Trigonal Li2Eu2Fe15 from first principles

The starting structure is that of Sm2Mn2Fe15 (R-3m), with Sm replaced by Eu, and Mn replaced by Li.

Method
VASP relaxed the atoms and the lattice in PBE+U, with PBE PAW potentials (Li_sv, Fe_pv, Eu), a 520 eV cutoff, Gaussian smearing of 0.1 eV, U = 6 eV on Eu f and 4×4×4 k-points along the computed cell's own vectors. The spins are collinear and spin–orbit coupling is left out, so no moment has an orbital part. An atom's moment is the part within a sphere round it, so the atoms' moments needn't add up to the cell's. In a test, such moments on V to Ni lay typically 0.2 to 0.4 μB from measured ordered moments.

Computing times, on virtual CPUs of a shared Intel Xeon server
Method | k-points | Work | Runs | Total CPU time
PBE+U (VASP) | 4×4×4 | 1 cell of 19 atoms, relaxed | 6 | 16 h
A total includes any relaxation, mostly from another method's geometry, and further runs for band edges, spin states, other properties or references, whose cells and meshes can differ.

The PBE+U formation energy is against the pure elements, each relaxed by the same method, and has no fitted corrections. In a test on known compounds, such values lay typically 0.05 eV per atom from measured enthalpies, and over 0.18 in one case of ten.

Structure
The crystal is trigonal (R-3m). Its 19-atom cell in extended XYZ format, in Å:
19
Lattice="4.3729 2.5247 3.9998 -4.3729 2.5247 3.9998 0 -5.0494 3.9998" pbc="T T T"
Li 0 0 10.868
Li 0 0 1.131
Fe -2.186 1.262 2
Fe 0 -2.525 2
Fe 2.186 1.262 2
Fe 1.325 -2.755 4
Fe 1.723 2.525 4
Fe -3.048 0.23 4
Fe -1.723 2.525 4
Fe -1.325 -2.755 4
Fe 3.048 0.23 4
Fe -2.208 1.275 6.088
Fe 0 -2.549 6.088
Fe 2.208 1.275 6.088
Fe 2.208 -1.275 5.912
Fe 0 2.549 5.912
Fe -2.208 -1.275 5.912
Eu 0 0 7.876
Eu 0 0 4.123

Spin moments in μB, in the same order of atoms:
PBE+U: −0.03 −0.03 2.04 2.04 2.04 2.34 2.34 2.34 2.34 2.34 2.34 2.38 2.38 2.38 2.38 2.38 2.38 −6.73 −6.73

Results
Net spin moment of the 19-atom cell: PBE+U gives 19.24 μB
Formation energy: PBE+U gives 0.195 eV/atom
Volume: PBE+U gives 13.95 Å³ per atom

In PBE+U the state given has antiparallel spins that don't cancel, and no gap or one of under 0.1 eV. Its spins started with sizes of 3 μB on Fe and 7 μB on Eu. The crystal was relaxed from a start with the spin of Eu opposed to those of the 3d metals. No other order was tried, so the true one is left open. The relaxation kept the symmetry of the atoms and their starting spins. Any distortions of under 0.02 Å were then averaged out.

As the formation energy is positive, the crystal is unstable against its elements in this method.